Crystal record: NdPrNi12As7 (P-6)

The starting structure is that of Nd2Ni12As7 (P-6), with the Nd on one of its sites replaced by Pr.

Method
VASP relaxed the atoms and the lattice in PBE, with PBE PAW potentials (Ni_pv, As, Pr_3, Nd_3), a 520 eV cutoff, Gaussian smearing of 0.1 eV and 3×3×7 k-points along the computed cell's own vectors. The spins are collinear and spin–orbit coupling is left out, so no moment has an orbital part. An atom's moment is the part within a sphere round it, so the atoms' moments needn't add up to the cell's.

Computing times, on virtual CPUs of a shared server
Method | k-points | Work | Runs | Total CPU time
PBE (VASP) | 3×3×7 | 1 cell of 21 atoms, relaxed | 4 | 4.1 h
A total includes any relaxation, mostly from another method's geometry, and further runs for band edges, spin states, other properties or references, whose cells and meshes can differ.

The 4f electrons of Pr are frozen in the core, as in Pr³⁺, so no computed moment includes theirs. By Hund's rules the free ion has 3.2 μB, from spin and orbit together, and a crystal's field can lower that. The 4f electrons of Nd are frozen in the core, as in Nd³⁺, so no computed moment includes theirs. By Hund's rules the free ion has 3.27 μB, from spin and orbit together, and a crystal's field can lower that. The PBE formation energy is against the pure elements, each relaxed by the same method, and has no fitted corrections. In a test on known compounds, such values lay typically 0.05 eV per atom from measured enthalpies, and over 0.18 in one case of ten. It doesn't show whether the crystal is stable against other compounds.

Structure
The crystal is hexagonal, P-6 (No. 174), with a = 9.392 Å, c = 3.902 Å. These and the sites are of the conventional cell, and the computed one has 21 atoms.

Element | Site | Position | Spin moment in PBE, without the 4f electrons of Pr and Nd (μB)
Ni | 3j | 0.0561, 0.6194, 0 | 0.00
Ni | 3j | 0.2782, 0.1307, 0 | 0.00
Ni | 3k | 0.4230, 0.0491, 1/2 | 0.00
Ni | 3k | 0.1102, 0.2062, 1/2 | 0.00
As | 3j | 0.1108, 0.3991, 0 | 0.00
As | 3k | 0.4015, 0.2994, 1/2 | 0.00
As | 1a | 0, 0, 0 | 0.00
Pr | 1d | 1/3, 2/3, 1/2 | 0.00
Nd | 1e | 2/3, 1/3, 0 | 0.00

Results
Property | Method and value
Net spin moment of the 21-atom cell, without the 4f electrons of Pr and Nd | PBE gives 0.00 μB
Formation energy | PBE gives −0.525 eV/atom
Volume | PBE gives 14.20 Å³ per atom

In PBE the state given has no atom with a moment of 0.1 μB or more, and no gap or one of under 0.1 eV. Its spins started with sizes of 1.5 μB on Ni. The crystal was first relaxed from a start with parallel spins, and two other patterns of signs were then tried at that geometry. Both ended with much the same moments as the first. An order that wasn't tried may lie lower. The relaxation kept the symmetry of the atoms and their starting spins. Any distortions of under 0.02 Å were then averaged out.